Relaxed structures: SnGe5Si2

Biaxial strain was applied to SnGe5Si2 in the (0001) plane. Positive strain is tensile. The atoms and the rest of the lattice relaxed, so that the only stress is the imposed one.

SnGe5Si2 (R3m), relaxed in LDA (CP2K):
{"group": "R3m", "cell": {"a": 3.988, "c": 39.191}, "sites": [["Ge", "3a", 0, 0, 0.1882], ["Ge", "3a", 0, 0, 0.4393], ["Ge", "3a", 0, 0, 0.5012], ["Ge", "3a", 0, 0, 0.9345], ["Ge", "3a", 0, 0, 0.9961], ["Si", "3a", 0, 0, 0.2488], ["Si", "3a", 0, 0, 0.7535], ["Sn", "3a", 0, 0, 0.6883]]}

SnGe5Si2 (R3m), -1.5% biaxial strain in the (0001) plane, relaxed in PBE (VASP):
{"group": "R3m", "cell": {"a": 4.032, "c": 40.546}, "sites": [["Ge", "3a", 0, 0, 0.0046], ["Ge", "3a", 0, 0, 0.0657], ["Ge", "3a", 0, 0, 0.4989], ["Ge", "3a", 0, 0, 0.5605], ["Ge", "3a", 0, 0, 0.8114], ["Si", "3a", 0, 0, 0.2464], ["Si", "3a", 0, 0, 0.7516], ["Sn", "3a", 0, 0, 0.311]]}

SnGe5Si2 (R3m), -1.5% biaxial strain in the (0001) plane, relaxed in LDA (CP2K):
{"group": "R3m", "cell": {"a": 3.929, "c": 39.452}, "sites": [["Ge", "3a", 0, 0, 0.0043], ["Ge", "3a", 0, 0, 0.0654], ["Ge", "3a", 0, 0, 0.499], ["Ge", "3a", 0, 0, 0.5605], ["Ge", "3a", 0, 0, 0.8115], ["Si", "3a", 0, 0, 0.2467], ["Si", "3a", 0, 0, 0.7514], ["Sn", "3a", 0, 0, 0.3113]]}

SnGe5Si2 (R3m), -0.75% biaxial strain in the (0001) plane, relaxed in PBE (VASP):
{"group": "R3m", "cell": {"a": 4.062, "c": 40.399}, "sites": [["Ge", "3a", 0, 0, 0.1885], ["Ge", "3a", 0, 0, 0.4394], ["Ge", "3a", 0, 0, 0.5012], ["Ge", "3a", 0, 0, 0.9342], ["Ge", "3a", 0, 0, 0.9956], ["Si", "3a", 0, 0, 0.2486], ["Si", "3a", 0, 0, 0.7536], ["Sn", "3a", 0, 0, 0.6888]]}

SnGe5Si2 (R3m), -0.75% biaxial strain in the (0001) plane, relaxed in LDA (CP2K):
{"group": "R3m", "cell": {"a": 3.958, "c": 39.32}, "sites": [["Ge", "3a", 0, 0, 0.004], ["Ge", "3a", 0, 0, 0.0654], ["Ge", "3a", 0, 0, 0.4989], ["Ge", "3a", 0, 0, 0.5606], ["Ge", "3a", 0, 0, 0.8116], ["Si", "3a", 0, 0, 0.2466], ["Si", "3a", 0, 0, 0.7513], ["Sn", "3a", 0, 0, 0.3116]]}

SnGe5Si2 (R3m), +0.75% biaxial strain in the (0001) plane, relaxed in PBE (VASP):
{"group": "R3m", "cell": {"a": 4.124, "c": 40.147}, "sites": [["Ge", "3a", 0, 0, 0.1883], ["Ge", "3a", 0, 0, 0.4391], ["Ge", "3a", 0, 0, 0.5014], ["Ge", "3a", 0, 0, 0.9341], ["Ge", "3a", 0, 0, 0.9961], ["Si", "3a", 0, 0, 0.2488], ["Si", "3a", 0, 0, 0.7537], ["Sn", "3a", 0, 0, 0.6884]]}

SnGe5Si2 (R3m), +0.75% biaxial strain in the (0001) plane, relaxed in LDA (CP2K):
{"group": "R3m", "cell": {"a": 4.018, "c": 39.073}, "sites": [["Ge", "3a", 0, 0, 0.0037], ["Ge", "3a", 0, 0, 0.0656], ["Ge", "3a", 0, 0, 0.4987], ["Ge", "3a", 0, 0, 0.5608], ["Ge", "3a", 0, 0, 0.8119], ["Si", "3a", 0, 0, 0.2465], ["Si", "3a", 0, 0, 0.7511], ["Sn", "3a", 0, 0, 0.3119]]}

SnGe5Si2 (R3m), +1.5% biaxial strain in the (0001) plane, relaxed in PBE (VASP):
{"group": "R3m", "cell": {"a": 4.154, "c": 40.035}, "sites": [["Ge", "3a", 0, 0, 0.0038], ["Ge", "3a", 0, 0, 0.0659], ["Ge", "3a", 0, 0, 0.4985], ["Ge", "3a", 0, 0, 0.561], ["Ge", "3a", 0, 0, 0.8118], ["Si", "3a", 0, 0, 0.2462], ["Si", "3a", 0, 0, 0.7511], ["Sn", "3a", 0, 0, 0.3117]]}

SnGe5Si2 (R3m), +1.5% biaxial strain in the (0001) plane, relaxed in LDA (CP2K):
{"group": "R3m", "cell": {"a": 4.048, "c": 38.963}, "sites": [["Ge", "3a", 0, 0, 0.0035], ["Ge", "3a", 0, 0, 0.0656], ["Ge", "3a", 0, 0, 0.4986], ["Ge", "3a", 0, 0, 0.5609], ["Ge", "3a", 0, 0, 0.812], ["Si", "3a", 0, 0, 0.2464], ["Si", "3a", 0, 0, 0.751], ["Sn", "3a", 0, 0, 0.312]]}

SnGe5Si2 (R3m), +1.5% biaxial strain in the (0001) plane, other dimensions held, relaxed in PBE (VASP):
{"group": "R3m", "cell": {"a": 4.154, "c": 40.246}, "sites": [["Ge", "3a", 0, 0, 0.0038], ["Ge", "3a", 0, 0, 0.0659], ["Ge", "3a", 0, 0, 0.4986], ["Ge", "3a", 0, 0, 0.5609], ["Ge", "3a", 0, 0, 0.8117], ["Si", "3a", 0, 0, 0.2463], ["Si", "3a", 0, 0, 0.7512], ["Sn", "3a", 0, 0, 0.3117]]}

SnGe5Si2 (R3m), +1.5% biaxial strain in the (0001) plane, other dimensions held, relaxed in LDA (CP2K):
{"group": "R3m", "cell": {"a": 4.048, "c": 39.191}, "sites": [["Ge", "3a", 0, 0, 0.0036], ["Ge", "3a", 0, 0, 0.0656], ["Ge", "3a", 0, 0, 0.4986], ["Ge", "3a", 0, 0, 0.5608], ["Ge", "3a", 0, 0, 0.8119], ["Si", "3a", 0, 0, 0.2465], ["Si", "3a", 0, 0, 0.7511], ["Sn", "3a", 0, 0, 0.312]]}
